Relaxed structures: CdZn3SnO6

In CdZn3SnO6, every Sn atom was replaced by Si or Ge. Each began in the structure of CdZn3SnO6, and the atoms and the lattice relaxed within its symmetry.

CdZn3SnO6 (R3m), relaxed in vdW-DF2 (VASP):
{"group": "R3m", "cell": {"a": 3.488, "c": 43.602}, "sites": [["Cd", "3a", 0, 0, 0.1295], ["O", "3a", 0, 0, 0.0762], ["O", "3a", 0, 0, 0.2091], ["O", "3a", 0, 0, 0.3099], ["O", "3a", 0, 0, 0.6834], ["O", "3a", 0, 0, 0.8166], ["O", "3a", 0, 0, 0.9356], ["Sn", "3a", 0, 0, 0.9897], ["Zn", "3a", 0, 0, 0.2564], ["Zn", "3a", 0, 0, 0.7304], ["Zn", "3a", 0, 0, 0.8633]]}

CdZn3SnO6 (R3m), relaxed in HSE06 (our DFT code):
{"group": "R3m", "cell": {"a": 3.386, "c": 41.942}, "sites": [["Cd", "3a", 0, 0, 0.8704], ["O", "3a", 0, 0, 0.0638], ["O", "3a", 0, 0, 0.1837], ["O", "3a", 0, 0, 0.3173], ["O", "3a", 0, 0, 0.6898], ["O", "3a", 0, 0, 0.7909], ["O", "3a", 0, 0, 0.924], ["Sn", "3a", 0, 0, 0.0109], ["Zn", "3a", 0, 0, 0.1363], ["Zn", "3a", 0, 0, 0.2697], ["Zn", "3a", 0, 0, 0.7433]]}

CdZn3SnO6 (R3m), relaxed in PBEsol0+SOC (our DFT code):
{"group": "R3m", "cell": {"a": 3.354, "c": 41.447}, "sites": [["Cd", "3a", 0, 0, 0.1296], ["O", "3a", 0, 0, 0.076], ["O", "3a", 0, 0, 0.2089], ["O", "3a", 0, 0, 0.3101], ["O", "3a", 0, 0, 0.6829], ["O", "3a", 0, 0, 0.8163], ["O", "3a", 0, 0, 0.936], ["Sn", "3a", 0, 0, 0.9893], ["Zn", "3a", 0, 0, 0.2566], ["Zn", "3a", 0, 0, 0.7306], ["Zn", "3a", 0, 0, 0.8638]]}

CdZn3SnO6 (R3m), relaxed in LDA (CP2K):
{"group": "R3m", "cell": {"a": 3.348, "c": 41.697}, "sites": [["Cd", "3a", 0, 0, 0.8706], ["O", "3a", 0, 0, 0.0649], ["O", "3a", 0, 0, 0.183], ["O", "3a", 0, 0, 0.3165], ["O", "3a", 0, 0, 0.6904], ["O", "3a", 0, 0, 0.7913], ["O", "3a", 0, 0, 0.9243], ["Sn", "3a", 0, 0, 0.0102], ["Zn", "3a", 0, 0, 0.1361], ["Zn", "3a", 0, 0, 0.269], ["Zn", "3a", 0, 0, 0.7438]]}

CdZn3SiO6 (R3m), unstable to distortion according to a learned potential, relaxed in PBEsol (our DFT code):
{"group": "R3m", "cell": {"a": 3.18, "c": 42.558}, "sites": [["Cd", "3a", 0, 0, 0.1255], ["O", "3a", 0, 0, 0.0747], ["O", "3a", 0, 0, 0.2133], ["O", "3a", 0, 0, 0.3132], ["O", "3a", 0, 0, 0.6791], ["O", "3a", 0, 0, 0.8181], ["O", "3a", 0, 0, 0.9427], ["Si", "3a", 0, 0, 0.9868], ["Zn", "3a", 0, 0, 0.2588], ["Zn", "3a", 0, 0, 0.7246], ["Zn", "3a", 0, 0, 0.8631]]}

CdZn3SiO6 (R3m), unstable to distortion according to a learned potential, relaxed in vdW-DF2 (VASP):
{"group": "R3m", "cell": {"a": 3.3, "c": 43.748}, "sites": [["Cd", "3a", 0, 0, 0.8741], ["O", "3a", 0, 0, 0.0571], ["O", "3a", 0, 0, 0.1819], ["O", "3a", 0, 0, 0.3211], ["O", "3a", 0, 0, 0.687], ["O", "3a", 0, 0, 0.7865], ["O", "3a", 0, 0, 0.9254], ["Si", "3a", 0, 0, 0.0136], ["Zn", "3a", 0, 0, 0.1368], ["Zn", "3a", 0, 0, 0.2756], ["Zn", "3a", 0, 0, 0.7409]]}

CdZn3SiO6 (R3m), unstable to distortion according to a learned potential, relaxed in r2SCAN+D3(BJ) (our DFT code):
{"group": "R3m", "cell": {"a": 3.164, "c": 42.598}, "sites": [["Cd", "3a", 0, 0, 0.1255], ["O", "3a", 0, 0, 0.0748], ["O", "3a", 0, 0, 0.2135], ["O", "3a", 0, 0, 0.3131], ["O", "3a", 0, 0, 0.6791], ["O", "3a", 0, 0, 0.8183], ["O", "3a", 0, 0, 0.9428], ["Si", "3a", 0, 0, 0.9866], ["Zn", "3a", 0, 0, 0.2588], ["Zn", "3a", 0, 0, 0.7243], ["Zn", "3a", 0, 0, 0.8631]]}

CdZn3SiO6 (R3m), unstable to distortion according to a learned potential, relaxed in HSE06 (our DFT code):
{"group": "R3m", "cell": {"a": 3.19, "c": 42.511}, "sites": [["Cd", "3a", 0, 0, 0.1257], ["O", "3a", 0, 0, 0.0748], ["O", "3a", 0, 0, 0.2135], ["O", "3a", 0, 0, 0.3131], ["O", "3a", 0, 0, 0.6787], ["O", "3a", 0, 0, 0.8178], ["O", "3a", 0, 0, 0.943], ["Si", "3a", 0, 0, 0.9865], ["Zn", "3a", 0, 0, 0.2592], ["Zn", "3a", 0, 0, 0.7244], ["Zn", "3a", 0, 0, 0.8632]]}

CdZn3SiO6 (R3m), unstable to distortion according to a learned potential, relaxed in PBEsol0+SOC (our DFT code):
{"group": "R3m", "cell": {"a": 3.155, "c": 42.197}, "sites": [["Cd", "3a", 0, 0, 0.1256], ["O", "3a", 0, 0, 0.0749], ["O", "3a", 0, 0, 0.2134], ["O", "3a", 0, 0, 0.3132], ["O", "3a", 0, 0, 0.679], ["O", "3a", 0, 0, 0.8178], ["O", "3a", 0, 0, 0.9428], ["Si", "3a", 0, 0, 0.9866], ["Zn", "3a", 0, 0, 0.259], ["Zn", "3a", 0, 0, 0.7245], ["Zn", "3a", 0, 0, 0.8631]]}

CdZn3GeO6 (R3m), unstable to distortion according to a learned potential, relaxed in PBEsol (our DFT code):
{"group": "R3m", "cell": {"a": 3.262, "c": 42.334}, "sites": [["Cd", "3a", 0, 0, 0.1271], ["Ge", "3a", 0, 0, 0.9881], ["O", "3a", 0, 0, 0.0752], ["O", "3a", 0, 0, 0.2115], ["O", "3a", 0, 0, 0.3117], ["O", "3a", 0, 0, 0.6809], ["O", "3a", 0, 0, 0.8176], ["O", "3a", 0, 0, 0.9394], ["Zn", "3a", 0, 0, 0.2579], ["Zn", "3a", 0, 0, 0.7271], ["Zn", "3a", 0, 0, 0.8634]]}

CdZn3GeO6 (R3m), unstable to distortion according to a learned potential, relaxed in vdW-DF2 (VASP):
{"group": "R3m", "cell": {"a": 3.386, "c": 43.787}, "sites": [["Cd", "3a", 0, 0, 0.1275], ["Ge", "3a", 0, 0, 0.9881], ["O", "3a", 0, 0, 0.0754], ["O", "3a", 0, 0, 0.2113], ["O", "3a", 0, 0, 0.3115], ["O", "3a", 0, 0, 0.6812], ["O", "3a", 0, 0, 0.8175], ["O", "3a", 0, 0, 0.9389], ["Zn", "3a", 0, 0, 0.2579], ["Zn", "3a", 0, 0, 0.7272], ["Zn", "3a", 0, 0, 0.8633]]}

CdZn3GeO6 (R3m), unstable to distortion according to a learned potential, relaxed in r2SCAN+D3(BJ) (our DFT code):
{"group": "R3m", "cell": {"a": 3.246, "c": 42.339}, "sites": [["Cd", "3a", 0, 0, 0.1269], ["Ge", "3a", 0, 0, 0.9877], ["O", "3a", 0, 0, 0.0752], ["O", "3a", 0, 0, 0.2118], ["O", "3a", 0, 0, 0.3119], ["O", "3a", 0, 0, 0.6807], ["O", "3a", 0, 0, 0.8178], ["O", "3a", 0, 0, 0.9398], ["Zn", "3a", 0, 0, 0.2579], ["Zn", "3a", 0, 0, 0.7268], ["Zn", "3a", 0, 0, 0.8635]]}

CdZn3GeO6 (R3m), unstable to distortion according to a learned potential, relaxed in HSE06 (our DFT code):
{"group": "R3m", "cell": {"a": 3.265, "c": 42.367}, "sites": [["Cd", "3a", 0, 0, 0.8729], ["Ge", "3a", 0, 0, 0.0125], ["O", "3a", 0, 0, 0.0598], ["O", "3a", 0, 0, 0.1827], ["O", "3a", 0, 0, 0.3197], ["O", "3a", 0, 0, 0.6879], ["O", "3a", 0, 0, 0.7881], ["O", "3a", 0, 0, 0.9247], ["Zn", "3a", 0, 0, 0.1366], ["Zn", "3a", 0, 0, 0.2734], ["Zn", "3a", 0, 0, 0.7417]]}

CdZn3GeO6 (R3m), unstable to distortion according to a learned potential, relaxed in PBEsol0+SOC (our DFT code):
{"group": "R3m", "cell": {"a": 3.229, "c": 41.997}, "sites": [["Cd", "3a", 0, 0, 0.127], ["Ge", "3a", 0, 0, 0.9877], ["O", "3a", 0, 0, 0.0753], ["O", "3a", 0, 0, 0.2118], ["O", "3a", 0, 0, 0.3121], ["O", "3a", 0, 0, 0.6805], ["O", "3a", 0, 0, 0.8173], ["O", "3a", 0, 0, 0.9401], ["Zn", "3a", 0, 0, 0.2581], ["Zn", "3a", 0, 0, 0.7267], ["Zn", "3a", 0, 0, 0.8633]]}

CdZn3GeO6 (R3m), unstable to distortion according to a learned potential, relaxed in LDA (CP2K):
{"group": "R3m", "cell": {"a": 3.233, "c": 42.125}, "sites": [["Cd", "3a", 0, 0, 0.1269], ["Ge", "3a", 0, 0, 0.9881], ["O", "3a", 0, 0, 0.075], ["O", "3a", 0, 0, 0.2116], ["O", "3a", 0, 0, 0.3118], ["O", "3a", 0, 0, 0.6808], ["O", "3a", 0, 0, 0.8179], ["O", "3a", 0, 0, 0.9395], ["Zn", "3a", 0, 0, 0.258], ["Zn", "3a", 0, 0, 0.7269], ["Zn", "3a", 0, 0, 0.8635]]}

CdZn3GeO6 (R3m), held on the lattice of CdZn3SnO6, relaxed in r2SCAN (our DFT code):
{"group": "R3m", "cell": {"a": 3.382, "c": 41.859}, "sites": [["Cd", "3a", 0, 0, 0.8718], ["Ge", "3a", 0, 0, 0.0131], ["O", "3a", 0, 0, 0.0605], ["O", "3a", 0, 0, 0.1827], ["O", "3a", 0, 0, 0.3202], ["O", "3a", 0, 0, 0.6884], ["O", "3a", 0, 0, 0.7883], ["O", "3a", 0, 0, 0.9253], ["Zn", "3a", 0, 0, 0.1358], ["Zn", "3a", 0, 0, 0.273], ["Zn", "3a", 0, 0, 0.7409]]}

CdZn3GeO6 (R3m), held on the lattice of CdZn3SnO6, relaxed in PBEsol (our DFT code):
{"group": "R3m", "cell": {"a": 3.38, "c": 41.832}, "sites": [["Cd", "3a", 0, 0, 0.1282], ["Ge", "3a", 0, 0, 0.9872], ["O", "3a", 0, 0, 0.0749], ["O", "3a", 0, 0, 0.2114], ["O", "3a", 0, 0, 0.3115], ["O", "3a", 0, 0, 0.68], ["O", "3a", 0, 0, 0.8171], ["O", "3a", 0, 0, 0.9392], ["Zn", "3a", 0, 0, 0.259], ["Zn", "3a", 0, 0, 0.7273], ["Zn", "3a", 0, 0, 0.8641]]}

CdZn3GeO6 (R3m), held on the lattice of CdZn3SnO6, relaxed in vdW-DF2 (VASP):
{"group": "R3m", "cell": {"a": 3.488, "c": 43.604}, "sites": [["Cd", "3a", 0, 0, 0.1283], ["Ge", "3a", 0, 0, 0.9872], ["O", "3a", 0, 0, 0.0753], ["O", "3a", 0, 0, 0.2115], ["O", "3a", 0, 0, 0.3112], ["O", "3a", 0, 0, 0.6806], ["O", "3a", 0, 0, 0.8172], ["O", "3a", 0, 0, 0.9389], ["Zn", "3a", 0, 0, 0.2587], ["Zn", "3a", 0, 0, 0.7272], ["Zn", "3a", 0, 0, 0.8638]]}

CdZn3GeO6 (R3m), held on the lattice of CdZn3SnO6, relaxed in r2SCAN+D3(BJ) (our DFT code):
{"group": "R3m", "cell": {"a": 3.372, "c": 41.691}, "sites": [["Cd", "3a", 0, 0, 0.1282], ["Ge", "3a", 0, 0, 0.987], ["O", "3a", 0, 0, 0.0747], ["O", "3a", 0, 0, 0.2116], ["O", "3a", 0, 0, 0.3116], ["O", "3a", 0, 0, 0.6798], ["O", "3a", 0, 0, 0.8173], ["O", "3a", 0, 0, 0.9395], ["Zn", "3a", 0, 0, 0.259], ["Zn", "3a", 0, 0, 0.7271], ["Zn", "3a", 0, 0, 0.8643]]}

CdZn3GeO6 (R3m), held on the lattice of CdZn3SnO6, relaxed in HSE06 (our DFT code):
{"group": "R3m", "cell": {"a": 3.386, "c": 41.945}, "sites": [["Cd", "3a", 0, 0, 0.1282], ["Ge", "3a", 0, 0, 0.9868], ["O", "3a", 0, 0, 0.0749], ["O", "3a", 0, 0, 0.2119], ["O", "3a", 0, 0, 0.3118], ["O", "3a", 0, 0, 0.6794], ["O", "3a", 0, 0, 0.8168], ["O", "3a", 0, 0, 0.94], ["Zn", "3a", 0, 0, 0.2593], ["Zn", "3a", 0, 0, 0.7268], ["Zn", "3a", 0, 0, 0.864]]}

CdZn3GeO6 (R3m), held on the lattice of CdZn3SnO6, relaxed in PBEsol0+SOC (our DFT code):
{"group": "R3m", "cell": {"a": 3.354, "c": 41.45}, "sites": [["Cd", "3a", 0, 0, 0.8718], ["Ge", "3a", 0, 0, 0.0131], ["O", "3a", 0, 0, 0.0601], ["O", "3a", 0, 0, 0.1832], ["O", "3a", 0, 0, 0.3205], ["O", "3a", 0, 0, 0.6881], ["O", "3a", 0, 0, 0.7883], ["O", "3a", 0, 0, 0.9252], ["Zn", "3a", 0, 0, 0.1359], ["Zn", "3a", 0, 0, 0.273], ["Zn", "3a", 0, 0, 0.7408]]}
